Relaxed structures: Ag2HgCl2Br2

In Ag2HgCl2Br2, every Ag atom was replaced by Na, Cu or Au. Each began in the structure of Ag2HgCl2Br2, and the atoms and the lattice relaxed within its symmetry.

Ag2HgCl2Br2 (C2), relaxed in HSE06:
{"group": "C2", "cell": {"a": 8.476, "b": 12.282, "c": 5.979, "beta": 133.37}, "sites": [["Ag", "2a", 0, 0.0075, 0], ["Ag", "2b", 0, 0.743, 0.5], ["Br", "4c", 0.2397, 0.3719, 0.5002], ["Cl", "4c", 0.2334, 0.6189, 0.9901], ["Hg", "2a", 0, 0.4915, 0]]}

Na2HgCl2Br2 (C2), relaxed in PBEsol:
{"group": "C2", "cell": {"a": 7.719, "b": 13.544, "c": 4.098, "beta": 114.34}, "sites": [["Br", "4c", 0.2448, 0.1301, 0.1095], ["Cl", "4c", 0.2317, 0.3894, 0.3522], ["Hg", "2a", 0, 0.5296, 0], ["Na", "2a", 0, 0.949, 0], ["Na", "2b", 0, 0.2588, 0.5]]}

Cu2HgCl2Br2 (C2), relaxed in PBEsol:
{"group": "C2", "cell": {"a": 7.877, "b": 10.724, "c": 5.686, "beta": 132.85}, "sites": [["Br", "4c", 0.2241, 0.8672, 0.4477], ["Cl", "4c", 0.2479, 0.6305, 0.9698], ["Cu", "2a", 0, 0.0119, 0], ["Cu", "2b", 0, 0.7346, 0.5], ["Hg", "2a", 0, 0.4817, 0]]}

Cu2HgCl2Br2 (C2), relaxed in HSE06:
{"group": "C2", "cell": {"a": 8.042, "b": 11.264, "c": 5.769, "beta": 133.41}, "sites": [["Br", "4c", 0.2281, 0.8699, 0.4613], ["Cl", "4c", 0.2412, 0.6245, 0.9676], ["Cu", "2a", 0, 0.0127, 0], ["Cu", "2b", 0, 0.7367, 0.5], ["Hg", "2a", 0, 0.4854, 0]]}

Au2HgCl2Br2 (C2), unstable to distortion according to a learned potential, relaxed in PBEsol:
{"group": "C2", "cell": {"a": 8.226, "b": 13.028, "c": 4.034, "beta": 113.32}, "sites": [["Au", "2a", 0, 0.0463, 0], ["Au", "2b", 0, 0.877, 0.5], ["Br", "4c", 0.2146, 0.3352, 0.5082], ["Cl", "4c", 0.2146, 0.5867, 0.9243], ["Hg", "2a", 0, 0.4563, 0]]}

Au2HgCl2Br2 (C2), held on the lattice of Ag2HgCl2Br2, relaxed in r2SCAN:
{"group": "C2", "cell": {"a": 8.436, "b": 11.429, "c": 5.993, "beta": 133.76}, "sites": [["Au", "2a", 0, 0.0794, 0], ["Au", "2b", 0, 0.8295, 0.5], ["Br", "4c", 0.2277, 0.3325, 0.5285], ["Cl", "4c", 0.2208, 0.6021, 0.9848], ["Hg", "2a", 0, 0.4452, 0]]}

Au2HgCl2Br2 (C2), held on the lattice of Ag2HgCl2Br2, relaxed in PBEsol:
{"group": "C2", "cell": {"a": 8.248, "b": 11.592, "c": 5.86, "beta": 133.68}, "sites": [["Au", "2a", 0, 0.0781, 0], ["Au", "2b", 0, 0.8287, 0.5], ["Br", "4c", 0.2259, 0.3324, 0.5325], ["Cl", "4c", 0.2148, 0.6028, 0.9771], ["Hg", "2a", 0, 0.4462, 0]]}

Au2HgCl2Br2 (C2), held on the lattice of Ag2HgCl2Br2, relaxed in HSE06:
{"group": "C2", "cell": {"a": 8.478, "b": 12.282, "c": 5.981, "beta": 133.37}, "sites": [["Au", "2a", 0, 0.0738, 0], ["Au", "2b", 0, 0.8296, 0.5], ["Br", "4c", 0.2141, 0.3348, 0.4959], ["Cl", "4c", 0.2283, 0.5966, 0.9977], ["Hg", "2a", 0, 0.4573, 0]]}
